Relaxed structures: ZnMoO4

In a sheet of ZnMoO4, one Zn atom in 6 was replaced by Li, B or Cd. All runs used one cell of 36 atoms, in which the atoms and the in-plane lattice relaxed.

A sheet of ZnMoO4, relaxed in r2SCAN:
36
Lattice="8.9984 4.6867 0 -5.2571 4.8467 0 0 0 17.4991" pbc="T T F"
O -0.585 3.53 6.533
O 4.167 3.476 6.533
O 1.951 6.03 6.533
O 6.702 5.977 6.533
O -2.801 6.084 6.533
O 3.661 8.27 6.533
Zn 5.435 4.727 7.41
Zn -4.069 4.833 7.41
Zn 0.683 4.78 7.41
Mo -1.441 2.41 7.57
Mo 3.311 2.357 7.57
Mo 2.806 7.15 7.57
O -0.036 1.315 8.187
O -2.845 3.505 8.187
O 1.906 3.452 8.187
O -0.541 6.108 8.187
O 4.211 6.055 8.187
O 1.401 8.245 8.187
O 2.34 1.288 9.312
O 4.282 3.425 9.312
O -0.47 3.479 9.312
O 6.587 6.028 9.312
O 1.835 6.081 9.312
O 3.777 8.219 9.312
Mo 0.935 2.383 9.929
Mo 5.182 7.123 9.929
Mo 0.43 7.177 9.929
Zn 7.81 4.7 10.089
Zn -1.693 4.807 10.089
Zn 3.059 4.753 10.089
O 0.08 1.264 10.966
O 6.543 3.45 10.966
O 1.791 3.503 10.966
O -2.961 3.556 10.966
O 4.327 6.004 10.966
O -0.425 6.057 10.966

A sheet of ZnMoO4, relaxed in PBEsol:
36
Lattice="8.9897 4.69 0 -5.2405 4.8281 0 0 0 17.4991" pbc="T T F"
O -0.598 3.537 6.543
O 4.146 3.491 6.543
O 1.975 6.004 6.543
O 6.719 5.958 6.543
O -2.768 6.051 6.543
O 3.649 8.273 6.543
Zn 5.432 4.725 7.38
Zn -4.055 4.817 7.38
Zn 0.689 4.771 7.38
Mo -1.434 2.403 7.591
Mo 3.309 2.357 7.591
Mo 2.812 7.139 7.591
O -0.004 1.324 8.187
O 1.878 3.435 8.187
O -2.865 3.481 8.187
O -0.501 6.106 8.187
O 4.243 6.06 8.187
O 1.381 8.217 8.187
O 2.368 1.301 9.312
O 4.25 3.412 9.312
O -0.493 3.458 9.312
O 6.614 6.037 9.312
O 1.871 6.083 9.312
O 3.753 8.194 9.312
Mo 0.937 2.38 9.909
Mo 5.184 7.116 9.909
Mo 0.44 7.162 9.909
Zn 3.06 4.748 10.119
Zn 7.804 4.702 10.119
Zn -1.683 4.794 10.119
O 0.101 1.245 10.956
O 1.774 3.514 10.956
O 6.517 3.468 10.956
O -2.969 3.56 10.956
O -0.397 6.027 10.956
O 4.347 5.981 10.956

Li substituting for Zn in a sheet of ZnMoO4, 1 in 6, spin-polarized, relaxed in r2SCAN:
36
Lattice="9.0048 4.6316 0 -5.3 4.8648 0 0 0 17.4991" pbc="T T F"
O 4.188 3.438 6.532
O -0.659 3.581 6.522
O 6.67 5.942 6.532
O -2.788 6.032 6.522
O 1.875 6.033 6.558
O 3.682 8.212 6.558
Zn 5.429 4.69 7.437
Zn -4.07 4.842 7.488
Zn 0.623 4.771 7.488
Mo 3.31 2.327 7.561
Mo -1.457 2.421 7.561
Mo 2.779 7.122 7.585
O -0.054 1.304 8.114
O 1.906 3.445 8.114
O -2.899 3.469 8.221
O 4.14 5.974 8.199
O -0.548 6.144 8.221
O 1.417 8.27 8.199
O 2.299 1.27 9.244
O -0.446 3.478 9.244
O 4.257 3.37 9.31
O 6.6 6.01 9.31
O 1.791 6.052 9.339
O 3.766 8.193 9.339
Mo 0.926 2.374 9.863
Zn 7.778 4.633 10.042
Zn 3.079 4.747 10.042
Mo 0.364 7.118 9.969
Mo 5.193 7.126 9.969
Li -1.724 4.806 10.117
O 0.041 1.256 10.894
O 1.811 3.492 10.894
O 6.524 3.438 10.956
O -3.003 3.542 11.042
O 4.333 5.941 10.956
O -0.445 6.071 11.042

Li substituting for Zn in a sheet of ZnMoO4, 1 in 6, spin-polarized, relaxed in PBEsol:
36
Lattice="9.0044 4.659 0 -5.2702 4.836 0 0 0 17.4991" pbc="T T F"
O -0.652 3.58 6.538
O -2.751 6.004 6.538
O 4.158 3.468 6.555
O 6.714 5.939 6.555
O 1.928 6.008 6.553
O 3.673 8.235 6.553
Zn 5.436 4.703 7.392
Zn -4.053 4.811 7.428
Zn 0.65 4.772 7.428
Mo 3.305 2.332 7.593
Mo -1.438 2.415 7.593
Mo 2.801 7.121 7.594
O -0.005 1.314 8.128
O 1.872 3.434 8.128
O -2.908 3.45 8.213
O 4.201 6.005 8.183
O -0.495 6.134 8.213
O 1.4 8.237 8.183
O 2.347 1.304 9.264
O -0.48 3.444 9.264
O 4.23 3.369 9.316
O 6.642 6.038 9.316
O 1.853 6.066 9.324
O 3.749 8.176 9.324
Mo 0.934 2.374 9.858
Mo 0.399 7.114 9.941
Mo 5.203 7.128 9.941
Zn 3.081 4.744 10.094
Zn 7.791 4.662 10.094
Li -1.702 4.792 10.16
O 0.081 1.231 10.898
O 1.786 3.516 10.898
O 6.514 3.47 10.941
O 4.358 5.936 10.941
O -3.022 3.54 11.023
O -0.381 6.044 11.023

Cd substituting for Zn in a sheet of ZnMoO4, 1 in 6, relaxed in r2SCAN:
36
Lattice="9.0538 4.7367 0 -5.2939 4.9061 0 0 0 17.4991" pbc="T T F"
O 4.218 3.48 6.53
O 1.931 6.121 6.523
O 6.715 6.078 6.53
O 3.709 8.343 6.523
O -0.584 3.56 6.562
O -2.83 6.167 6.562
Zn 0.677 4.847 7.438
Zn 5.467 4.779 7.376
Zn -4.091 4.88 7.438
Mo 2.82 7.232 7.541
Mo -1.467 2.442 7.576
Mo 3.347 2.38 7.576
O 4.209 6.097 8.142
O 1.431 8.368 8.142
O -0.081 1.287 8.185
O -2.854 3.545 8.218
O 1.961 3.535 8.185
O -0.56 6.182 8.218
O 2.313 1.341 9.275
O -0.433 3.481 9.275
O 4.326 3.459 9.306
O 6.607 6.1 9.306
O 1.833 6.189 9.287
O 3.807 8.275 9.287
Mo 0.94 2.411 9.926
Mo 5.159 7.126 9.928
Mo 0.481 7.339 9.928
Zn 3.009 4.768 9.971
Zn 7.924 4.79 9.971
Cd -1.707 4.864 10.339
O 6.655 3.58 10.899
O 4.278 5.978 10.899
O 0.093 1.28 10.962
O 1.787 3.541 10.962
O -3.13 3.432 11.101
O -0.284 6.295 11.101

Cd substituting for Zn in a sheet of ZnMoO4, 1 in 6, relaxed in PBEsol:
36
Lattice="9.0422 4.7492 0 -5.2672 4.8809 0 0 0 17.4991" pbc="T T F"
O 4.19 3.504 6.542
O 1.966 6.093 6.533
O 6.74 6.061 6.542
O 3.697 8.352 6.533
O -0.602 3.576 6.572
O -2.778 6.12 6.572
Zn 5.465 4.782 7.34
Zn 0.688 4.84 7.402
Zn -4.067 4.856 7.402
Mo -1.454 2.433 7.596
Mo 3.341 2.383 7.596
Mo 2.831 7.223 7.562
O 4.252 6.112 8.141
O 1.41 8.333 8.141
O -0.031 1.309 8.179
O -2.877 3.511 8.219
O 1.918 3.506 8.179
O -0.503 6.185 8.219
O 2.352 1.356 9.279
O 4.281 3.445 9.309
O -0.465 3.459 9.279
O 6.649 6.119 9.309
O 1.88 6.189 9.288
O 3.783 8.256 9.288
Mo 0.944 2.408 9.9
Mo 5.172 7.13 9.902
Mo 0.49 7.315 9.902
Zn 3.015 4.77 10.022
Zn 7.914 4.795 10.022
Cd -1.69 4.848 10.377
O 0.123 1.259 10.947
O 1.765 3.556 10.947
O 6.614 3.6 10.886
O 4.316 5.965 10.886
O -3.132 3.442 11.086
O -0.247 6.254 11.086
